Relaxed structures: Cd2SeTe

The crystal structure of Cd2SeTe was changed from R-3m to P3m1, R3m or P-4m2. The composition was held, and the atoms and the lattice relaxed within each structure's symmetry.

Cd2SeTe (R-3m), unstable to distortion according to a learned potential, relaxed in BLYP (SIESTA):
{"group": "R-3m", "cell": {"a": 4.282, "c": 21.301}, "sites": [["Cd", "6c", 0, 0, 0.2443], ["Se", "3b", 0, 0, 0.5], ["Te", "3a", 0, 0, 0]]}

Cd2SeTe (P3m1), relaxed in BLYP (SIESTA):
{"group": "P3m1", "cell": {"a": 4.625, "c": 7.587}, "sites": [["Cd", "1a", 0, 0, 0.4837], ["Cd", "1b", "1/3", "2/3", 0.0143], ["Se", "1a", 0, 0, 0.1226], ["Te", "1b", "1/3", "2/3", 0.6273]]}

Cd2SeTe (R3m), relaxed in BLYP (SIESTA):
{"group": "R3m", "cell": {"a": 4.629, "c": 22.699}, "sites": [["Cd", "3a", 0, 0, 0.0051], ["Cd", "3a", 0, 0, 0.4951], ["Se", "3a", 0, 0, 0.1256], ["Te", "3a", 0, 0, 0.6241]]}

Cd2SeTe (P-4m2), relaxed in BLYP (SIESTA):
{"group": "P-4m2", "cell": {"a": 4.634, "c": 6.525}, "sites": [["Cd", "2g", 0, 0.5, 0.2331], ["Se", "1b", 0.5, 0.5, 0], ["Te", "1d", 0, 0, 0.5]]}
